Crystal record: Mg2Lu2Zr (I4/mmm)

This crystal was derived from Mg2Hf2Zr (I4/mmm) by replacing Hf by Lu.

Method
The DFT code relaxed the cell in r2SCAN, with the DFT code's soft PAW datasets, plane waves to 500 eV, Gaussian smearing of 0.1 eV. A copy was also relaxed with the hybrid HSE06, PBEsol and the machine-learned potential PET-OMAD-S.

Computing times, on virtual CPUs of a shared Intel Xeon server
Method | k-points | One run
r2SCAN | 12×12×12 | 2.5 min on 2 CPUs
PBEsol | 12×12×12 | 3.3 min on 1 CPU
r2SCAN+SOC | 12×12×12 | 1.9 min on 6 CPUs
HSE06 | 10×10×10 | 75 s on 16 CPUs
PET-OMAD-S | n/a | under 1 s on 1 CPU
One run is the wall time to compute the 5-atom cell from scratch, at fixed geometry with those k-points, plus any analysis of its bands, orbitals and charges, which differs between methods.

HSE06 tends to make a metal's bands too wide and its moments too large, so a GGA is often nearer to measurement. The density of states is a broadened average over interpolated bands, and can be 20% or more from the value at the Fermi level itself.

Structure
{"space_group": "I4/mmm (No. 139)", "abc_angstrom": [3.361, 3.361, 22.331], "angles": [90, 90, 90], "sites": [["Mg", "4e", 0, 0, 0.2063], ["Zr", "2a", 0, 0, 0], ["Lu", "4e", 0, 0, 0.3994]]}

Properties
Formation energy (eV/atom): r2SCAN gives −0.047, HSE06 gives −0.045, PBEsol gives −0.037, PET-OMAD-S gives −0.004
Volume per atom (Å³): r2SCAN gives 25.22, HSE06 gives 25.78, PBEsol gives 24.41, PET-OMAD-S gives 24.36
Bulk modulus (GPa): PBEsol gives 52, PET-OMAD-S gives 47
Density of states at E_F (states/eV per atom): r2SCAN gives 0.66, HSE06 gives 0.53, PBEsol gives 0.85
Shear modulus (GPa): PBEsol gives 34, PET-OMAD-S gives 28
Debye temperature from elasticity (K): PBEsol gives 256, PET-OMAD-S gives 235
Highest phonon at Γ (cm⁻¹): r2SCAN gives 241, PBEsol gives 232, PET-OMAD-S gives 240

It has no band gap in r2SCAN, and the states at the Fermi level are mainly Lu d and Zr d. It has none in HSE06 either.

Stability
At 0 K, r2SCAN finds no imaginary vibration at the zone centre.